Relaxed structures: Ni2TeSe3

In Ni2TeSe3, a fraction x of the Te atoms was replaced by S. Every composition used one cell of 12 atoms with 2 of these sites, and the atoms and the lattice relaxed.

Ni4TeSSe6 (Cm), relaxed in rev-vdW-DF2 (VASP):
{"group": "Cm", "cell": {"a": 9.819, "b": 7.181, "c": 7.895, "beta": 128.12}, "sites": [["Ni", "2a", 0.4937, 0, 0.9911], ["Ni", "2a", 0.4954, 0.5, 0.993], ["Ni", "4b", 0.2488, 0.25, 0.5079], ["S", "2a", 0.2229, 0.5, 0.6673], ["Se", "2a", 0.1993, 0, 0.6692], ["Se", "2a", 0.2841, 0, 0.3344], ["Se", "4b", 0.0421, 0.2517, 0.8324], ["Se", "4b", 0.4587, 0.2474, 0.1665], ["Te", "2a", 0.3053, 0.5, 0.3314]]}

Ni2SSe3 (C2/m), relaxed in rev-vdW-DF2 (VASP):
{"group": "C2/m", "cell": {"a": 9.586, "b": 7.058, "c": 7.751, "beta": 127.95}, "sites": [["Ni", "4h", 0, 0.2604, 0.5], ["Ni", "4i", 0.2448, 0.5, 0.9931], ["S", "4i", 0.0313, 0.5, 0.3308], ["Se", "4i", 0.0382, 0, 0.3312], ["Se", "8j", 0.1994, 0.2501, 0.1649]]}
